Computed properties of Mg3HgSTe3 (P3m1)

This crystal was derived from Cd3HgSTe3 (P3m1; itself made from CdTe by substitution) by replacing Cd by Mg.

How was it computed?
PBEsol: plane-wave DFT (VASP), gave the structure
PET-OMat-S: machine-learned potential, relaxed for itself

Computing times, on virtual CPUs of a shared server
Method | k-points | One run
PBEsol (VASP) | 9×9×3 | 2.9 min on 1 CPU
PET-OMat-S | n/a | under 1 s on 1 CPU
One run is the wall time to compute the 8-atom cell from scratch, at fixed geometry with those k-points, plus any analysis of its bands, orbitals and charges, which differs between methods.

Spin-orbit coupling is left out of the properties listed below, though the crystal holds Hg and Te. The formation energy's elemental references include the S8 molecule.

Where are the atoms?
{"space_group": "P3m1 (No. 156)", "abc_angstrom": [4.453, 4.453, 14.325], "angles": [90, 90, 120], "sites": [["S", "1b", 0.3333, 0.6667, 0.193], ["Mg", "1b", 0.3333, 0.6667, 0.0236], ["Mg", "1c", 0.6667, 0.3333, 0.2252], ["Mg", "1b", 0.3333, 0.6667, 0.4885], ["Te", "1c", 0.6667, 0.3333, 0.421], ["Te", "1b", 0.3333, 0.6667, 0.685], ["Te", "1c", 0.6667, 0.3333, 0.9552], ["Hg", "1c", 0.6667, 0.3333, 0.7585]]}

Hg has 4 Te at 2.78 to 2.82 Å.

What does the calculation predict?
Band gap (eV): PBEsol gives 0.59
Formation energy (eV/atom): PBEsol gives −0.749, PET-OMat-S gives −0.781
Volume per atom (Å³): PBEsol gives 30.75, PET-OMat-S gives 32.00
Bulk modulus (GPa): PET-OMat-S gives 37
Harmonic-mean electron mass (m_e): PBEsol gives 0.094
Harmonic-mean hole mass (m_e): PBEsol gives 0.20

In PBEsol the gap is direct; the valence edge is mainly Te p; the conduction edge is mainly Hg s and Te s.

What is known of its stability?
At 0 K, PET-OMat-S finds no imaginary vibration in a supercell of 32 atoms.